Relaxed structures: Zr3NbAl12

One point defect at a time was put into Zr3NbAl12: Zr-on-Al antisite (site 1 of 8); Zr vacancy (site 1 of 3). The perfect cell has 64 atoms. Its lattice was held, and the atoms relaxed.

Zr3NbAl12 (P4mm), relaxed in r2SCAN:
{"group": "P4mm", "cell": {"a": 3.971, "c": 17.085}, "sites": [["Al", "1a", 0, 0, 0.2505], ["Al", "1a", 0, 0, 0.4989], ["Al", "1b", 0.5, 0.5, 0.0032], ["Al", "1b", 0.5, 0.5, 0.7514], ["Al", "2c", 0, 0.5, 0.1307], ["Al", "2c", 0, 0.5, 0.3735], ["Al", "2c", 0, 0.5, 0.6254], ["Al", "2c", 0, 0.5, 0.8785], ["Nb", "1b", 0.5, 0.5, 0.2582], ["Zr", "1a", 0, 0, 0], ["Zr", "1a", 0, 0, 0.7582], ["Zr", "1b", 0.5, 0.5, 0.4935]]}

Zr3NbAl12 (P4mm), relaxed in PBEsol:
{"group": "P4mm", "cell": {"a": 3.956, "c": 17.05}, "sites": [["Al", "1a", 0, 0, 0.2508], ["Al", "1a", 0, 0, 0.4991], ["Al", "1b", 0.5, 0.5, 0.003], ["Al", "1b", 0.5, 0.5, 0.7517], ["Al", "2c", 0, 0.5, 0.1304], ["Al", "2c", 0, 0.5, 0.3736], ["Al", "2c", 0, 0.5, 0.6255], ["Al", "2c", 0, 0.5, 0.8784], ["Nb", "1b", 0.5, 0.5, 0.258], ["Zr", "1a", 0, 0, 0.7582], ["Zr", "1a", 0, 0, 0.9999], ["Zr", "1b", 0.5, 0.5, 0.4937]]}

Zr3NbAl12 (P4mm), relaxed in r2SCAN+SOC:
{"group": "P4mm", "cell": {"a": 3.971, "c": 17.086}, "sites": [["Al", "1a", 0, 0, 0.2505], ["Al", "1a", 0, 0, 0.4989], ["Al", "1b", 0.5, 0.5, 0.0032], ["Al", "1b", 0.5, 0.5, 0.7514], ["Al", "2c", 0, 0.5, 0.1307], ["Al", "2c", 0, 0.5, 0.3735], ["Al", "2c", 0, 0.5, 0.6254], ["Al", "2c", 0, 0.5, 0.8785], ["Nb", "1b", 0.5, 0.5, 0.2582], ["Zr", "1a", 0, 0, 0], ["Zr", "1a", 0, 0, 0.7582], ["Zr", "1b", 0.5, 0.5, 0.4935]]}

A neutral Zr-on-Al antisite (site 1 of 8) in Zr3NbAl12 (P4mm), 64-atom cell, relaxed in r2SCAN:
{"group": "I4mm", "cell": {"a": 7.942, "c": 34.17}, "sites": [["Al", "2a", 0, 0, 0.3741], ["Al", "2a", 0, 0, 0.752], ["Al", "2a", 0, 0, 0.8759], ["Al", "4b", 0, 0.5, 0.2513], ["Al", "4b", 0, 0.5, 0.3749], ["Al", "8c", 0.2492, 0.2492, 0.6241], ["Al", "8c", 0.2498, 0.2498, 0.9986], ["Al", "8d", 0, 0.2454, 0.3127], ["Al", "8d", 0, 0.2466, 0.6867], ["Al", "8d", 0, 0.2489, 0.061], ["Al", "8d", 0, 0.2499, 0.4348], ["Al", "8d", 0, 0.2505, 0.9351], ["Al", "8d", 0, 0.2506, 0.5607], ["Al", "8d", 0, 0.2531, 0.8142], ["Al", "8d", 0, 0.2596, 0.1865], ["Nb", "8c", 0.2487, 0.2487, 0.8715], ["Zr", "2a", 0, 0, 0], ["Zr", "2a", 0, 0, 0.1224], ["Zr", "2a", 0, 0, 0.2451], ["Zr", "2a", 0, 0, 0.5003], ["Zr", "2a", 0, 0, 0.6198], ["Zr", "4b", 0, 0.5, 0.0003], ["Zr", "4b", 0, 0.5, 0.1209], ["Zr", "8c", 0.242, 0.242, 0.753]]}

A neutral Zr-on-Al antisite (site 1 of 8) in Zr3NbAl12 (P4mm), 64-atom cell, relaxed in PBEsol:
{"group": "I4mm", "cell": {"a": 7.912, "c": 34.101}, "sites": [["Al", "2a", 0, 0, 0.3741], ["Al", "2a", 0, 0, 0.7519], ["Al", "2a", 0, 0, 0.8755], ["Al", "4b", 0, 0.5, 0.2511], ["Al", "4b", 0, 0.5, 0.3746], ["Al", "8c", 0.2493, 0.2493, 0.6241], ["Al", "8c", 0.2498, 0.2498, 0.9987], ["Al", "8d", 0, 0.2454, 0.3125], ["Al", "8d", 0, 0.2469, 0.6867], ["Al", "8d", 0, 0.249, 0.061], ["Al", "8d", 0, 0.25, 0.435], ["Al", "8d", 0, 0.2504, 0.9352], ["Al", "8d", 0, 0.2506, 0.5608], ["Al", "8d", 0, 0.2528, 0.8141], ["Al", "8d", 0, 0.2589, 0.1866], ["Nb", "8c", 0.249, 0.249, 0.8715], ["Zr", "2a", 0, 0, 0.0001], ["Zr", "2a", 0, 0, 0.1223], ["Zr", "2a", 0, 0, 0.245], ["Zr", "2a", 0, 0, 0.5005], ["Zr", "2a", 0, 0, 0.62], ["Zr", "4b", 0, 0.5, 0.0004], ["Zr", "4b", 0, 0.5, 0.121], ["Zr", "8c", 0.2425, 0.2425, 0.7528]]}

A neutral Zr-on-Al antisite (site 1 of 8) in Zr3NbAl12 (P4mm), 64-atom cell, relaxed in r2SCAN+SOC:
{"group": "I4mm", "cell": {"a": 7.941, "c": 34.173}, "sites": [["Al", "2a", 0, 0, 0.3741], ["Al", "2a", 0, 0, 0.752], ["Al", "2a", 0, 0, 0.8759], ["Al", "4b", 0, 0.5, 0.2512], ["Al", "4b", 0, 0.5, 0.3748], ["Al", "8c", 0.2492, 0.2492, 0.6241], ["Al", "8c", 0.2498, 0.2498, 0.9986], ["Al", "8d", 0, 0.2454, 0.3127], ["Al", "8d", 0, 0.2467, 0.6867], ["Al", "8d", 0, 0.249, 0.061], ["Al", "8d", 0, 0.2499, 0.4348], ["Al", "8d", 0, 0.2505, 0.9351], ["Al", "8d", 0, 0.2506, 0.5607], ["Al", "8d", 0, 0.2531, 0.8142], ["Al", "8d", 0, 0.2595, 0.1866], ["Nb", "8c", 0.2486, 0.2486, 0.8715], ["Zr", "2a", 0, 0, 0], ["Zr", "2a", 0, 0, 0.1223], ["Zr", "2a", 0, 0, 0.2452], ["Zr", "2a", 0, 0, 0.5003], ["Zr", "2a", 0, 0, 0.6198], ["Zr", "4b", 0, 0.5, 0.0003], ["Zr", "4b", 0, 0.5, 0.1209], ["Zr", "8c", 0.242, 0.242, 0.753]]}

A neutral Zr vacancy (site 1 of 3) in Zr3NbAl12 (P4mm), 64-atom cell, relaxed in r2SCAN:
{"group": "I4mm", "cell": {"a": 7.942, "c": 34.17}, "sites": [["Al", "2a", 0, 0, 0.2501], ["Al", "2a", 0, 0, 0.3753], ["Al", "2a", 0, 0, 0.7499], ["Al", "2a", 0, 0, 0.8767], ["Al", "4b", 0, 0.5, 0.2503], ["Al", "4b", 0, 0.5, 0.3762], ["Al", "8c", 0.2384, 0.2384, 0.9989], ["Al", "8c", 0.2492, 0.2492, 0.1232], ["Al", "8d", 0, 0.2435, 0.0599], ["Al", "8d", 0, 0.249, 0.4354], ["Al", "8d", 0, 0.25, 0.8136], ["Al", "8d", 0, 0.2501, 0.6868], ["Al", "8d", 0, 0.2504, 0.3136], ["Al", "8d", 0, 0.2508, 0.187], ["Al", "8d", 0, 0.2511, 0.9353], ["Al", "8d", 0, 0.2529, 0.5599], ["Nb", "8c", 0.2497, 0.2497, 0.8706], ["Zr", "2a", 0, 0, 0.1216], ["Zr", "2a", 0, 0, 0.5002], ["Zr", "2a", 0, 0, 0.6195], ["Zr", "4b", 0, 0.5, 0.1211], ["Zr", "4b", 0, 0.5, 0.4997], ["Zr", "8c", 0.2499, 0.2499, 0.7537]]}

A neutral Zr vacancy (site 1 of 3) in Zr3NbAl12 (P4mm), 64-atom cell, relaxed in PBEsol:
{"group": "I4mm", "cell": {"a": 7.912, "c": 34.101}, "sites": [["Al", "2a", 0, 0, 0.2501], ["Al", "2a", 0, 0, 0.375], ["Al", "2a", 0, 0, 0.7499], ["Al", "2a", 0, 0, 0.8763], ["Al", "4b", 0, 0.5, 0.2503], ["Al", "4b", 0, 0.5, 0.3759], ["Al", "8c", 0.2381, 0.2381, 0.9989], ["Al", "8c", 0.2493, 0.2493, 0.1231], ["Al", "8d", 0, 0.2438, 0.06], ["Al", "8d", 0, 0.249, 0.4356], ["Al", "8d", 0, 0.2499, 0.8135], ["Al", "8d", 0, 0.2501, 0.6868], ["Al", "8d", 0, 0.2504, 0.3136], ["Al", "8d", 0, 0.2508, 0.187], ["Al", "8d", 0, 0.2513, 0.9354], ["Al", "8d", 0, 0.2528, 0.5599], ["Nb", "8c", 0.2496, 0.2496, 0.8706], ["Zr", "2a", 0, 0, 0.1215], ["Zr", "2a", 0, 0, 0.5003], ["Zr", "2a", 0, 0, 0.6195], ["Zr", "4b", 0, 0.5, 0.1212], ["Zr", "4b", 0, 0.5, 0.4999], ["Zr", "8c", 0.25, 0.25, 0.7536]]}

A neutral Zr vacancy (site 1 of 3) in Zr3NbAl12 (P4mm), 64-atom cell, relaxed in r2SCAN+SOC:
{"group": "I4mm", "cell": {"a": 7.941, "c": 34.173}, "sites": [["Al", "2a", 0, 0, 0.2501], ["Al", "2a", 0, 0, 0.3753], ["Al", "2a", 0, 0, 0.7499], ["Al", "2a", 0, 0, 0.8767], ["Al", "4b", 0, 0.5, 0.2503], ["Al", "4b", 0, 0.5, 0.3762], ["Al", "8c", 0.2384, 0.2384, 0.9989], ["Al", "8c", 0.2492, 0.2492, 0.1232], ["Al", "8d", 0, 0.2435, 0.0599], ["Al", "8d", 0, 0.249, 0.4354], ["Al", "8d", 0, 0.25, 0.8136], ["Al", "8d", 0, 0.2501, 0.6868], ["Al", "8d", 0, 0.2504, 0.3136], ["Al", "8d", 0, 0.2508, 0.187], ["Al", "8d", 0, 0.2511, 0.9353], ["Al", "8d", 0, 0.2529, 0.5599], ["Nb", "8c", 0.2497, 0.2497, 0.8706], ["Zr", "2a", 0, 0, 0.1216], ["Zr", "2a", 0, 0, 0.5002], ["Zr", "2a", 0, 0, 0.6195], ["Zr", "4b", 0, 0.5, 0.1211], ["Zr", "4b", 0, 0.5, 0.4997], ["Zr", "8c", 0.25, 0.25, 0.7537]]}
